HoMn6Sn4Ge2 (P6/mmm)

The starting structure is Materials Project mp-1212048.

VASP relaxed the atoms and the lattice in PBE, with PBE PAW potentials (Mn_pv, Ge_d, Sn_d, Ho_3), a 520 eV cutoff, Gaussian smearing of 0.1 eV and 6×6×3 k-points along the computed cell's own vectors. The spins are collinear and spin–orbit coupling is left out, so no moment has an orbital part. An atom's moment is the part within a sphere round it, so the atoms' moments needn't add up to the cell's. In a test, such moments on V to Ni lay typically 0.2 to 0.4 μB from measured ordered moments. In a test, a search of spin orders like the one below ended with antiparallel spins for three in four known antiferromagnets, and with parallel ones for seven in eight ferromagnets.

Computing times, on virtual CPUs of a shared Intel Xeon server
Method | k-points | Work | Runs | Total CPU time
PBE (VASP) | 6×6×3 | 1 cell of 13 atoms, relaxed | 5 | 4.2 h
A total includes any relaxation, mostly from another method's geometry, and further runs for band edges, spin states, other properties or references, whose cells and meshes can differ.

The 4f electrons of Ho are frozen in the core, as in Ho³⁺, so no computed moment includes theirs. By Hund's rules the free ion has 10 μB, from spin and orbit together, and a crystal's field can lower that. The PBE formation energy is against the pure elements, each relaxed by the same method, and has no fitted corrections. In a test on known compounds, such values lay typically 0.05 eV per atom from measured enthalpies, and over 0.18 in one case of ten. It doesn't show whether the crystal is stable against other compounds.

Net spin moment of the 13-atom cell, without the 4f electrons of Ho: PBE gives 12.67 μB
Formation energy: PBE gives −0.209 eV/atom
Volume: PBE gives 16.54 Å³ per atom

In PBE the state given has parallel spins, and no gap or one of under 0.1 eV. Its spins started with sizes of 4 μB on Mn. The crystal was first relaxed from a start with parallel spins, and two other patterns of signs were then tried at that geometry. The first state is the one given. The nearest other had antiparallel spins that cancel, and lay 22 meV per atom of Mn above it. An order that wasn't tried may lie lower. The relaxation kept the symmetry of the atoms and their starting spins. Any distortions of under 0.02 Å were then averaged out.

The crystal is hexagonal, P6/mmm (No. 191), with a = 5.340 Å, c = 8.707 Å. These and the sites are of the conventional cell, and the computed one has 13 atoms.

Element | Site | Position | Spin moment in PBE, without the 4f electrons of Ho (μB)
Mn | 6i | 0, 1/2, 0.2327 | 2.27
Ge | 2c | 1/3, 2/3, 0 | −0.12
Sn | 2d | 1/3, 2/3, 1/2 | −0.12
Sn | 2e | 0, 0, 0.3338 | −0.12
Ho | 1a | 0, 0, 0 | −0.32